Relaxed structures: SrCo2Ga2

Films of SrCo2Ga2 with (100) faces were cut to different thicknesses. Each has the bulk's composition, and bare surfaces. Indices refer to the conventional cell of the ordered crystal (I4/mmm). The in-plane lattice was held at the bulk's, and all atoms relaxed.

SrCo2Ga2 (I4/mmm), relaxed in PBEsol:
{"group": "I4/mmm", "cell": {"a": 4.137, "c": 10.124}, "sites": [["Co", "4d", 0, 0.5, 0.25], ["Ga", "4e", 0, 0, 0.3561], ["Sr", "2a", 0, 0, 0]]}

The (100) surface of SrCo2Ga2 (I4/mmm), 4.1 Å film, spin-polarized, relaxed in r2SCAN:
10
Lattice="10.2903 0 0 0 4.1696 0 0 0 15.0686" pbc="T T F"
Ga 1.23 2.085 6.186
Ga 9.06 2.085 6.186
Sr 5.145 2.085 6.359
Co 2.481 0 7.027
Co 7.81 0 7.027
Co 2.664 2.085 8.042
Co 7.626 2.085 8.042
Sr 0 0 8.71
Ga 3.915 0 8.882
Ga 6.375 0 8.882

The (100) surface of SrCo2Ga2 (I4/mmm), 4.1 Å film, spin-polarized, relaxed in PBEsol:
10
Lattice="10.1239 0 0 0 4.1371 0 0 0 15.0686" pbc="T T F"
Ga 1.271 2.069 6.18
Ga 8.853 2.069 6.18
Sr 5.062 2.069 6.421
Co 2.41 0 7.03
Co 7.714 0 7.03
Co 2.652 2.069 8.039
Co 7.472 2.069 8.039
Sr 0 0 8.648
Ga 3.791 0 8.888
Ga 6.332 0 8.888

The (100) surface of SrCo2Ga2 (I4/mmm), 6.2 Å film, spin-polarized, relaxed in r2SCAN:
15
Lattice="10.2903 0 0 0 4.1696 0 0 0 17.1372" pbc="T T F"
Ga 1.429 2.085 6.341
Sr 5.145 2.085 6.303
Ga 8.861 2.085 6.341
Co 2.376 0 6.982
Co 7.915 0 6.982
Sr 0 0 8.569
Ga 3.996 0 8.569
Ga 6.294 0 8.569
Co 2.546 2.085 8.569
Co 7.744 2.085 8.569
Co 2.376 0 10.155
Co 7.915 0 10.155
Ga 1.429 2.085 10.796
Sr 5.145 2.085 10.834
Ga 8.861 2.085 10.796

The (100) surface of SrCo2Ga2 (I4/mmm), 6.2 Å film, spin-polarized, relaxed in PBEsol:
15
Lattice="10.1239 0 0 0 4.1371 0 0 0 17.1372" pbc="T T F"
Ga 1.413 2.069 6.372
Sr 5.062 2.069 6.406
Ga 8.711 2.069 6.372
Co 2.304 0 7.017
Co 7.819 0 7.017
Sr 0 0 8.569
Ga 3.904 0 8.569
Ga 6.22 0 8.569
Co 2.55 2.069 8.569
Co 7.574 2.069 8.569
Co 2.304 0 10.121
Co 7.819 0 10.121
Sr 5.062 2.069 10.732
Ga 1.413 2.069 10.765
Ga 8.711 2.069 10.765

The (100) surface of SrCo2Ga2 (I4/mmm), 8.3 Å film, spin-polarized, relaxed in r2SCAN:
20
Lattice="10.2903 0 0 0 4.1696 0 0 0 19.2057" pbc="T T F"
Ga 1.63 2.085 6.201
Ga 8.661 2.085 6.201
Sr 5.145 2.085 6.466
Co 2.563 0 6.948
Co 7.728 0 6.948
Sr 0 0 8.264
Co 2.64 2.085 8.353
Co 7.65 2.085 8.353
Ga 3.874 0 8.887
Ga 6.416 0 8.887
Ga 1.271 2.085 10.318
Ga 9.019 2.085 10.318
Co 2.505 0 10.853
Co 7.785 0 10.853
Sr 5.145 2.085 10.942
Co 2.583 2.085 12.258
Co 7.708 2.085 12.258
Sr 0 0 12.739
Ga 3.515 0 13.005
Ga 6.775 0 13.005

The (100) surface of SrCo2Ga2 (I4/mmm), 8.3 Å film, spin-polarized, relaxed in PBEsol:
20
Lattice="10.1239 0 0 0 4.1371 0 0 0 19.2057" pbc="T T F"
Ga 1.389 2.069 6.149
Ga 8.735 2.069 6.149
Sr 5.062 2.069 6.513
Co 2.475 0 6.921
Co 7.649 0 6.921
Co 2.568 2.069 8.186
Co 7.556 2.069 8.186
Sr 0 0 8.343
Ga 3.668 0 8.921
Ga 6.455 0 8.921
Ga 1.393 2.069 10.285
Ga 8.73 2.069 10.285
Sr 5.062 2.069 10.863
Co 2.494 0 11.019
Co 7.63 0 11.019
Co 2.587 2.069 12.285
Co 7.537 2.069 12.285
Sr 0 0 12.693
Ga 3.673 0 13.057
Ga 6.451 0 13.057
